Relaxed structures: TaIrCoAl

In TaIrCoAl, one Al atom in 8 was replaced by Zn, Ge or Cd. All runs used one cell of 32 atoms, in which the atoms and the lattice relaxed.

TaIrCoAl (R3m), spin-polarized, relaxed in HSE12:
{"group": "R3m", "cell": {"a": 4.329, "c": 10.597}, "sites": [["Al", "3a", 0, 0, 0.5], ["Co", "3a", 0, 0, 0.2501], ["Ir", "3a", 0, 0, 0.7499], ["Ta", "3a", 0, 0, 0]]}

Zn substituting for Al in TaIrCoAl (R3m), 1 in 8, spin-polarized, relaxed in r2SCAN:
{"group": "R3m", "cell": {"a": 8.645, "c": 21.207}, "sites": [["Al", "3a", 0, 0, 0.7501], ["Al", "9b", 0.1667, 0.3334, 0.5834], ["Al", "9b", 0.1668, 0.3335, 0.0834], ["Co", "3a", 0, 0, 0.1242], ["Co", "3a", 0, 0, 0.626], ["Co", "9b", 0.0006, 0.5003, 0.6247], ["Co", "9b", 0.1683, 0.3367, 0.4576], ["Ir", "3a", 0, 0, 0.3768], ["Ir", "3a", 0, 0, 0.8752], ["Ir", "9b", 0.1667, 0.3334, 0.7085], ["Ir", "9b", 0.169, 0.338, 0.2079], ["Ta", "3a", 0, 0, 0.0001], ["Ta", "3a", 0, 0, 0.5001], ["Ta", "9b", 0.0019, 0.501, 0.9997], ["Ta", "9b", 0.1677, 0.3354, 0.834], ["Zn", "3a", 0, 0, 0.2499]]}

Ge substituting for Al in TaIrCoAl (R3m), 1 in 8, spin-polarized, relaxed in r2SCAN:
{"group": "R3m", "cell": {"a": 8.661, "c": 21.194}, "sites": [["Al", "3a", 0, 0, 0.25], ["Al", "9b", 0.0004, 0.5002, 0.7499], ["Al", "9b", 0.1668, 0.3336, 0.5834], ["Co", "3a", 0, 0, 0.3746], ["Co", "3a", 0, 0, 0.8756], ["Co", "9b", 0.0009, 0.5005, 0.875], ["Co", "9b", 0.1675, 0.3351, 0.7081], ["Ge", "3a", 0, 0, 0.75], ["Ir", "3a", 0, 0, 0.1253], ["Ir", "3a", 0, 0, 0.6247], ["Ir", "9b", 0.0012, 0.5006, 0.1252], ["Ir", "9b", 0.167, 0.334, 0.9584], ["Ta", "3a", 0, 0, 0.5], ["Ta", "3a", 0, 0, 0], ["Ta", "9b", 0.0008, 0.5004, 0.9998], ["Ta", "9b", 0.1671, 0.3342, 0.8335]]}

Ge substituting for Al in TaIrCoAl (R3m), 1 in 8, spin-polarized, relaxed in PBEsol:
{"group": "R3m", "cell": {"a": 8.603, "c": 21.067}, "sites": [["Al", "3a", 0, 0, 0.25], ["Al", "9b", 0.0001, 0.5001, 0.7499], ["Al", "9b", 0.1668, 0.3336, 0.5834], ["Co", "3a", 0, 0, 0.3738], ["Co", "3a", 0, 0, 0.8751], ["Co", "9b", 0.0001, 0.5, 0.3754], ["Co", "9b", 0.0022, 0.5011, 0.8751], ["Ge", "3a", 0, 0, 0.7499], ["Ir", "3a", 0, 0, 0.1251], ["Ir", "3a", 0, 0, 0.6241], ["Ir", "9b", 0.0004, 0.5002, 0.6251], ["Ir", "9b", 0.0019, 0.501, 0.1252], ["Ta", "3a", 0, 0, 0.4998], ["Ta", "3a", 0, 0, 0], ["Ta", "9b", 0.0008, 0.5004, 0.9997], ["Ta", "9b", 0.1669, 0.3338, 0.8336]]}

Cd substituting for Al in TaIrCoAl (R3m), 1 in 8, spin-polarized, relaxed in r2SCAN:
{"group": "R3m", "cell": {"a": 8.677, "c": 21.281}, "sites": [["Al", "3a", 0, 0, 0.7501], ["Al", "9b", 0.0001, 0.5, 0.2501], ["Al", "9b", 0.1668, 0.3336, 0.0834], ["Cd", "3a", 0, 0, 0.25], ["Co", "3a", 0, 0, 0.1217], ["Co", "3a", 0, 0, 0.6265], ["Co", "9b", 0.0076, 0.5038, 0.6255], ["Co", "9b", 0.1689, 0.3379, 0.4574], ["Ir", "3a", 0, 0, 0.379], ["Ir", "3a", 0, 0, 0.8748], ["Ir", "9b", 0.0008, 0.5004, 0.3753], ["Ir", "9b", 0.1719, 0.3437, 0.2072], ["Ta", "3a", 0, 0, 0.0001], ["Ta", "3a", 0, 0, 0.5001], ["Ta", "9b", 0.0006, 0.5003, 0], ["Ta", "9b", 0.167, 0.334, 0.8336]]}

Cd substituting for Al in TaIrCoAl (R3m), 1 in 8, spin-polarized, relaxed in PBEsol:
{"group": "R3m", "cell": {"a": 8.622, "c": 21.126}, "sites": [["Al", "3a", 0, 0, 0.7502], ["Al", "9b", 0.0002, 0.5001, 0.7499], ["Al", "9b", 0.1667, 0.3335, 0.5835], ["Cd", "3a", 0, 0, 0.2498], ["Co", "3a", 0, 0, 0.1212], ["Co", "3a", 0, 0, 0.6275], ["Co", "9b", 0.0093, 0.5046, 0.6258], ["Co", "9b", 0.1701, 0.3401, 0.4572], ["Ir", "3a", 0, 0, 0.3789], ["Ir", "3a", 0, 0, 0.8749], ["Ir", "9b", 0.0012, 0.5006, 0.3753], ["Ir", "9b", 0.1722, 0.3443, 0.2071], ["Ta", "3a", 0, 0, 0.0002], ["Ta", "3a", 0, 0, 0.4999], ["Ta", "9b", 0.0008, 0.5004, 0.9998], ["Ta", "9b", 0.1672, 0.3345, 0.8337]]}
